Relaxed structures: K2SeO

A uniaxial stress strained K2SeO along [0001]. Positive strain is tensile. Indices refer to the conventional cell of the ordered crystal (P63mc). The atoms and the rest of the lattice relaxed, so that the only stress is the imposed one.

K2SeO (P63mc), unstable to distortion according to a learned potential, relaxed in LDA (VASP):
{"group": "P6_3mc", "cell": {"a": 4.64, "c": 9.763}, "sites": [["K", "2a", 0, 0, 0.0306], ["K", "2b", "1/3", "2/3", 0.2094], ["O", "2b", "1/3", "2/3", 0.6596], ["Se", "2b", "1/3", "2/3", 0.8504]]}

K2SeO (P63mc), -1.6% uniaxial strain along [0001], relaxed in LDA (VASP):
{"group": "P6_3mc", "cell": {"a": 4.654, "c": 9.611}, "sites": [["K", "2a", 0, 0, 0.0324], ["K", "2b", "1/3", "2/3", 0.209], ["O", "2b", "1/3", "2/3", 0.6574], ["Se", "2b", "1/3", "2/3", 0.8511]]}

K2SeO (P63mc), -0.8% uniaxial strain along [0001], relaxed in LDA (VASP):
{"group": "P6_3mc", "cell": {"a": 4.647, "c": 9.689}, "sites": [["K", "2a", 0, 0, 0.0314], ["K", "2b", "1/3", "2/3", 0.2092], ["O", "2b", "1/3", "2/3", 0.6586], ["Se", "2b", "1/3", "2/3", 0.8508]]}

K2SeO (P63mc), +0.8% uniaxial strain along [0001], relaxed in LDA (VASP):
{"group": "P6_3mc", "cell": {"a": 4.632, "c": 9.845}, "sites": [["K", "2a", 0, 0, 0.0296], ["K", "2b", "1/3", "2/3", 0.2097], ["O", "2b", "1/3", "2/3", 0.6607], ["Se", "2b", "1/3", "2/3", 0.85]]}

K2SeO (P63mc), +1.6% uniaxial strain along [0001], relaxed in LDA (VASP):
{"group": "P6_3mc", "cell": {"a": 4.626, "c": 9.923}, "sites": [["K", "2a", 0, 0, 0.0287], ["K", "2b", "1/3", "2/3", 0.21], ["O", "2b", "1/3", "2/3", 0.6617], ["Se", "2b", "1/3", "2/3", 0.8496]]}

K2SeO (P63mc), +1.6% uniaxial strain along [0001], other dimensions held, relaxed in LDA (VASP):
{"group": "P6_3mc", "cell": {"a": 4.64, "c": 9.923}, "sites": [["K", "2a", 0, 0, 0.0285], ["K", "2b", "1/3", "2/3", 0.2103], ["O", "2b", "1/3", "2/3", 0.6616], ["Se", "2b", "1/3", "2/3", 0.8496]]}
